Relaxed structures: CsBC4N4

One point defect at a time was put into CsBC4N4: B vacancy; C vacancy. The perfect cell has 40 atoms. Its lattice was held, and the atoms relaxed.

CsBC4N4 (C2/c), relaxed in HSE06:
{"group": "C2/c", "cell": {"a": 10.547, "b": 15.723, "c": 7.458, "beta": 135.0}, "sites": [["B", "4e", 0, 0.125, 0.25], ["C", "8f", 0.0981, 0.1822, 0.2033], ["C", "8f", 0.1448, 0.0678, 0.4928], ["Cs", "4e", 0, 0.375, 0.75], ["N", "8f", 0.1705, 0.2221, 0.1687], ["N", "8f", 0.2482, 0.4721, 0.3278]]}

CsBC4N4 (started in C2/c), relaxed in PBEsol:
{"group": "I4_1/a", "origin": 2, "cell": {"a": 7.321, "c": 15.176}, "sites": [["B", "4b", 0, 0.25, 0.625], ["C", "16f", 0.1055, 0.1067, 0.6841], ["Cs", "4a", 0, 0.25, 0.125], ["N", "16f", 0.1847, 0.4997, 0.2743]]}

CsBC4N4 (C2/c), relaxed in r2SCAN+rVV10:
{"group": "C2/c", "cell": {"a": 10.241, "b": 14.81, "c": 7.242, "beta": 135.0}, "sites": [["B", "4e", 0, 0.1249, 0.25], ["C", "8f", 0.1131, 0.1857, 0.223], ["C", "8f", 0.1402, 0.0641, 0.5034], ["Cs", "4e", 0, 0.375, 0.75], ["N", "8f", 0.1977, 0.2288, 0.2051], ["N", "8f", 0.2432, 0.0213, 0.6911]]}

A neutral B vacancy in CsBC4N4 (C2/c), 40-atom cell, spin-polarized, relaxed in HSE06:
{"group": "C2", "cell": {"a": 10.547, "b": 15.723, "c": 10.547, "beta": 90.0}, "sites": [["B", "2b", 0, 0.5024, 0.5], ["B", "4c", 0.2462, 0.2494, 0.745], ["C", "4c", 0.0265, 0.445, 0.3795], ["C", "4c", 0.0273, 0.9685, 0.1364], ["C", "4c", 0.1136, 0.0248, 0.0899], ["C", "4c", 0.1205, 0.5599, 0.5268], ["C", "4c", 0.1243, 0.1937, 0.7177], ["C", "4c", 0.1335, 0.6921, 0.2268], ["C", "4c", 0.2189, 0.3056, 0.8666], ["C", "4c", 0.2249, 0.8069, 0.3749], ["Cs", "2a", 0, 0.4995, 0], ["Cs", "2b", 0, 0.0022, 0.5], ["Cs", "4c", 0.2439, 0.7548, 0.7609], ["N", "4c", 0.033, 0.1559, 0.6989], ["N", "4c", 0.0373, 0.9202, 0.8088], ["N", "4c", 0.0437, 0.6534, 0.2044], ["N", "4c", 0.046, 0.4047, 0.2907], ["N", "4c", 0.1921, 0.0726, 0.0573], ["N", "4c", 0.1981, 0.3434, 0.9574], ["N", "4c", 0.2028, 0.8468, 0.4635], ["N", "4c", 0.2091, 0.6003, 0.5469]]}

A neutral B vacancy in CsBC4N4 (C2/c), 40-atom cell, spin-polarized, relaxed in PBEsol:
{"group": "C2", "cell": {"a": 10.354, "b": 15.176, "c": 10.354, "beta": 90.0}, "sites": [["B", "2b", 0, 0.5021, 0.5], ["B", "4c", 0.2454, 0.2495, 0.7436], ["C", "4c", 0.0211, 0.4428, 0.3762], ["C", "4c", 0.0326, 0.9678, 0.1375], ["C", "4c", 0.1187, 0.0261, 0.0871], ["C", "4c", 0.1205, 0.1918, 0.7211], ["C", "4c", 0.1238, 0.5614, 0.5214], ["C", "4c", 0.1308, 0.6906, 0.2326], ["C", "4c", 0.2223, 0.3073, 0.8684], ["C", "4c", 0.2304, 0.809, 0.3795], ["Cs", "2a", 0, 0.5001, 0], ["Cs", "2b", 0, 0.0016, 0.5], ["Cs", "4c", 0.2442, 0.7541, 0.7604], ["N", "4c", 0.0256, 0.1525, 0.7059], ["N", "4c", 0.0324, 0.9171, 0.8045], ["N", "4c", 0.0365, 0.4008, 0.2838], ["N", "4c", 0.0371, 0.6507, 0.2134], ["N", "4c", 0.1987, 0.0761, 0.0513], ["N", "4c", 0.2044, 0.3464, 0.963], ["N", "4c", 0.2119, 0.8507, 0.4716], ["N", "4c", 0.216, 0.6035, 0.5374]]}

A neutral B vacancy in CsBC4N4 (C2/c), 40-atom cell, spin-polarized, relaxed in r2SCAN:
{"group": "C2", "cell": {"a": 10.391, "b": 15.185, "c": 10.391, "beta": 90.0}, "sites": [["B", "2b", 0, 0.5018, 0.5], ["B", "4c", 0.2442, 0.2494, 0.7434], ["C", "4c", 0.0186, 0.4423, 0.376], ["C", "4c", 0.0383, 0.9678, 0.1375], ["C", "4c", 0.119, 0.1917, 0.7229], ["C", "4c", 0.1212, 0.0267, 0.0853], ["C", "4c", 0.1239, 0.5613, 0.5191], ["C", "4c", 0.1319, 0.6901, 0.236], ["C", "4c", 0.2237, 0.3072, 0.8686], ["C", "4c", 0.2343, 0.8095, 0.3795], ["Cs", "2a", 0, 0.5006, 0], ["Cs", "2b", 0, 0.0009, 0.5], ["Cs", "4c", 0.2429, 0.754, 0.7596], ["N", "4c", 0.0247, 0.9167, 0.8051], ["N", "4c", 0.0247, 0.1527, 0.7091], ["N", "4c", 0.0317, 0.4003, 0.2844], ["N", "4c", 0.0391, 0.6499, 0.2197], ["N", "4c", 0.1976, 0.0774, 0.0467], ["N", "4c", 0.208, 0.3464, 0.9624], ["N", "4c", 0.2153, 0.6035, 0.533], ["N", "4c", 0.2183, 0.8515, 0.4707]]}

A neutral B vacancy in CsBC4N4 (C2/c), 40-atom cell, spin-polarized, relaxed in r2SCAN+rVV10:
{"group": "C2", "cell": {"a": 10.241, "b": 14.81, "c": 10.241, "beta": 90.0}, "sites": [["B", "2b", 0, 0.5009, 0.5], ["B", "4c", 0.2428, 0.2485, 0.7446], ["C", "4c", 0.0164, 0.4399, 0.3738], ["C", "4c", 0.0449, 0.9692, 0.1358], ["C", "4c", 0.1152, 0.1897, 0.7266], ["C", "4c", 0.1246, 0.0305, 0.0781], ["C", "4c", 0.1261, 0.5618, 0.5168], ["C", "4c", 0.1311, 0.6877, 0.238], ["C", "4c", 0.2252, 0.3077, 0.8721], ["C", "4c", 0.238, 0.8103, 0.3804], ["Cs", "2a", 0, 0.5012, 0], ["Cs", "2b", 0, 0.9997, 0.5], ["Cs", "4c", 0.2401, 0.7542, 0.759], ["N", "4c", 0.0159, 0.9158, 0.8045], ["N", "4c", 0.0188, 0.1503, 0.7145], ["N", "4c", 0.0271, 0.3969, 0.2805], ["N", "4c", 0.0364, 0.6464, 0.2252], ["N", "4c", 0.1995, 0.0831, 0.0355], ["N", "4c", 0.212, 0.3484, 0.9672], ["N", "4c", 0.2192, 0.6051, 0.5285], ["N", "4c", 0.2242, 0.8534, 0.4732]]}

A neutral C vacancy in CsBC4N4 (C2/c), 40-atom cell, spin-polarized, relaxed in HSE06:
39
Lattice="-3.7288 3.7288 7.8616 3.7288 -3.7288 7.8616 7.4577 7.4577 0" pbc="T T T"
C 2.679 2.994 0.858
C 4.85 4.45 0.853
N 1.88 2.431 1.462
N 5.664 4.979 1.468
Cs 0.103 3.658 3.86
B 3.752 7.448 3.926
B 3.732 -0.124 4.089
C 4.466 6.371 4.842
C 2.988 1.015 4.914
N 2.451 1.847 5.5
N 4.991 5.572 5.482
N 1.216 5.579 6.254
N 8.68 5.569 6.343
N 6.183 1.93 6.371
N -1.234 1.973 6.375
C 0.715 6.392 6.894
C 8.152 6.39 6.949
C -0.716 1.142 6.977
C 6.734 1.114 6.963
Cs 3.742 -3.673 7.819
B -0.012 0.024 7.855
Cs 3.706 3.711 7.902
C 6.352 6.752 8.74
C 1.089 0.703 8.769
N 1.915 1.192 9.402
N 5.553 6.198 9.352
N -1.846 2.415 10.314
N 5.622 2.425 10.258
N 9.388 4.966 10.278
N 1.995 4.797 10.492
C 6.408 2.981 10.886
C 8.577 4.436 10.896
C -1.061 2.918 10.988
C 1.151 4.291 11.088
Cs 3.726 7.436 11.784
C 6.75 4.811 12.671
N 0.599 2.559 12.89
N 6.22 5.62 13.293
B 3.749 3.742 15.685

A neutral C vacancy in CsBC4N4 (C2/c), 40-atom cell, spin-polarized, relaxed in PBEsol:
39
Lattice="-3.6606 3.6606 7.588 3.6606 -3.6606 7.588 7.3212 7.3212 0" pbc="T T T"
C 2.663 2.907 0.888
C 4.766 4.449 0.863
N 1.879 2.31 1.502
N 5.562 5.022 1.483
Cs 0.08 3.612 3.734
B 3.686 7.32 3.786
B 3.65 -0.139 3.949
C 4.442 6.271 4.696
C 2.873 0.968 4.777
N 5.002 5.484 5.341
N 2.302 1.785 5.376
N 1.304 5.48 6.017
N -1.308 1.925 6.081
N 5.972 1.872 6.093
N 8.614 5.461 6.057
C -0.755 1.107 6.692
C 6.568 1.083 6.7
C 0.771 6.29 6.656
C 8.051 6.272 6.669
B -0.013 0.018 7.568
Cs 3.641 3.639 7.618
C 1.065 0.737 8.474
C 6.248 6.574 8.458
N 1.879 1.262 9.113
N 5.469 5.984 9.085
N 5.526 2.291 9.848
N -1.807 2.276 9.869
N 9.201 4.985 9.85
N 1.96 4.783 10.093
C 6.303 2.882 10.476
C 8.407 4.417 10.479
C -1.043 2.81 10.564
C 1.123 4.243 10.693
Cs 3.659 7.293 11.371
C 6.58 4.716 12.265
N 0.612 2.489 12.474
N 6.01 5.502 12.902
Cs 0.032 0.084 15.111
B 3.697 3.689 15.159

A neutral C vacancy in CsBC4N4 (C2/c), 40-atom cell, spin-polarized, relaxed in r2SCAN:
39
Lattice="-3.6739 3.6739 7.5927 3.6739 -3.6739 7.5927 7.3478 7.3478 0" pbc="T T T"
C 2.702 2.897 0.913
C 4.77 4.494 0.875
N 1.944 2.288 1.533
N 5.545 5.087 1.49
Cs 0.059 3.639 3.755
B 3.696 7.351 3.785
B 3.674 -0.131 3.932
C 4.478 6.32 4.702
C 2.87 0.956 4.773
N 5.053 5.558 5.349
N 2.282 1.749 5.374
N 1.353 5.552 6.022
N 5.954 1.817 6.094
N -1.35 1.856 6.076
N 8.681 5.511 6.068
C -0.784 1.066 6.699
C 6.567 1.058 6.709
C 0.804 6.334 6.668
C 8.104 6.297 6.685
Cs 3.654 3.656 7.615
B 7.333 7.349 7.587
B 0.041 7.376 7.59
C 1.046 0.756 8.492
C 6.293 6.56 8.487
N 1.836 1.306 9.128
N 5.539 5.957 9.119
N 5.589 2.27 9.845
N 9.188 5.039 9.846
N -1.771 2.254 9.865
N 1.895 4.873 10.046
C 6.342 2.876 10.475
C 8.415 4.46 10.476
C -1.024 2.802 10.556
C 1.095 4.307 10.658
Cs 3.665 7.327 11.383
C 6.578 4.719 12.273
N 0.672 2.524 12.448
N 5.995 5.483 12.912
Cs 0.049 0.087 15.118
